Crystal record: HfFeSb (Pmc21)

The starting structure is Materials Project mp-1212435.

Method
VASP relaxed the atoms and the lattice in PBE, with PBE PAW potentials (Fe_pv, Sb, Hf_pv), a 520 eV cutoff, Gaussian smearing of 0.1 eV and 6×4×2 k-points along the computed cell's own vectors. The spins are collinear and spin–orbit coupling is left out, so no moment has an orbital part. An atom's moment is the part within a sphere round it, so the atoms' moments needn't add up to the cell's. In a test, such moments on V to Ni lay typically 0.2 to 0.4 μB from measured ordered moments. In a test, a search of spin orders like the one below ended with antiparallel spins for three in four known antiferromagnets, and with parallel ones for seven in eight ferromagnets.

Computing times, on virtual CPUs of a shared Intel Xeon server
Method | k-points | Work | Runs | Total CPU time
PBE (VASP) | 6×4×2 | 1 cell of 24 atoms, relaxed | 10 | 7.6 h
A total includes any relaxation, mostly from another method's geometry, and further runs for band edges, spin states, other properties or references, whose cells and meshes can differ.

The relaxed crystal lies within 0.1 Å of the higher symmetry Pnma. In a test of crystals so near a higher symmetry, about one in twenty had stopped over 1 meV per atom short of its minimum. The PBE formation energy is against the pure elements, each relaxed by the same method, and has no fitted corrections. In a test on known compounds, such values lay typically 0.05 eV per atom from measured enthalpies, and over 0.18 in one case of ten. It doesn't show whether the crystal is stable against other compounds.

Structure
The crystal is orthorhombic (Pmc21). Its 24-atom cell in JSON:
{"lattice_angstrom": [[0.0, -4.299, 0.0], [-6.7817, 0.0, 0.0], [0.0, 0.0, -14.7355]], "species": ["Fe", "Fe", "Fe", "Fe", "Fe", "Fe", "Fe", "Fe", "Sb", "Sb", "Sb", "Sb", "Sb", "Sb", "Sb", "Sb", "Hf", "Hf", "Hf", "Hf", "Hf", "Hf", "Hf", "Hf"], "fractional": [[0.75, 0.358, 0.7856], [0.25, 0.642, 0.7159], [0.25, 0.142, 0.5341], [0.75, 0.858, 0.9644], [0.75, 0.358, 0.2856], [0.25, 0.642, 0.2159], [0.25, 0.142, 0.0341], [0.75, 0.858, 0.4644], [0.75, 0.2355, 0.9513], [0.25, 0.7645, 0.5494], [0.25, 0.2645, 0.7006], [0.75, 0.7355, 0.7987], [0.75, 0.2355, 0.4513], [0.25, 0.7645, 0.0494], [0.25, 0.2645, 0.2006], [0.75, 0.7355, 0.2987], [0.75, 0.5021, 0.6108], [0.25, 0.4979, 0.8906], [0.25, 0.9979, 0.8594], [0.75, 0.0021, 0.6392], [0.75, 0.5021, 0.1108], [0.25, 0.4979, 0.3906], [0.25, 0.9979, 0.3594], [0.75, 0.0021, 0.1392]]}

Spin moments in μB, in the same order of atoms:
PBE: 1.24 1.05 1.05 −1.24 −1.24 −1.05 −1.05 1.24 0.00 0.00 0.00 0.00 0.00 0.00 0.00 0.00 −0.13 −0.07 0.07 −0.13 0.13 0.07 −0.07 0.13

Results
Net spin moment of the 24-atom cell: PBE gives 0.00 μB
Formation energy: PBE gives −0.332 eV/atom
Volume: PBE gives 17.90 Å³ per atom

In PBE the state given has antiparallel spins that cancel, and no gap or one of under 0.1 eV. Its spins started with sizes of 3 μB on Fe. The cell was doubled to hold this order. The crystal was first relaxed from a start with parallel spins, and two other patterns of signs were then tried at that geometry. The lower lay 8 meV per atom of Fe below the first state, so it was relaxed in its turn and is the one given. The first had parallel spins, with a net moment of 6.38 μB for this cell. So small a difference leaves the true order open. The relaxation kept the symmetry of the atoms and their starting spins. Any distortions of under 0.02 Å were then averaged out. The crystal started in the space group Pnma and ended in Pmc21. That change may belong to this one state at 0 K, and need not be seen in a sample.